H2TaVS6 (R3)

H2TaVS6 was derived from H2TaNbO6 (R3; itself made from LiNbO3 by substitution) by replacing O by S, then replacing Nb by V.

Method
We optimised the atoms and lattice with plane-wave PBE+D3(BJ) in GPAW, keeping the symmetry.

Computing times, on virtual CPUs of a shared server
Method | k-points | One run
PBE+D3(BJ) (GPAW) | 7×7×7 | 3 min on 6 CPUs
r2SCAN (Quantum ESPRESSO) | 7×7×7 | not given
One run is the wall time to compute the 10-atom cell from scratch, at fixed geometry with those k-points, plus any analysis of its bands, orbitals and charges, which differs between methods.

A machine-learned potential finds that this structure, once disturbed, distorts and gains at least 131 meV per atom. The density of states is a broadened average over interpolated bands, and can be 20% or more from the value at the Fermi level itself. The formation energy's elemental references include the S8 molecule.

Structure
data_H2TaVS6
_symmetry_space_group_name_H-M 'R3'
_symmetry_Int_Tables_number 146
_cell_length_a 5.657
_cell_length_b 5.657
_cell_length_c 16.379
_cell_angle_alpha 90
_cell_angle_beta 90
_cell_angle_gamma 120
loop_
_atom_site_label
_atom_site_fract_x
_atom_site_fract_y
_atom_site_fract_z
H1 0 0 0.4209
H2 0 0 0.5793
S1 0.0157 0.3386 0.2529
S2 0.321 0.3378 0.0805
V1 0 0 0.1662
Ta1 0 0 0.8335

Properties
Formation energy (eV/atom): PBE+D3(BJ) gives −0.491
Volume per atom (Å³): PBE+D3(BJ) gives 15.13
Density of states at E_F (states/eV per atom): PBE+D3(BJ) gives 0.31

It has no band gap in PBE+D3(BJ), and the states at the Fermi level are mainly S p and V d. Local-orbital LDA in the program SIESTA disagrees on the formation energy, giving −0.683 eV/atom.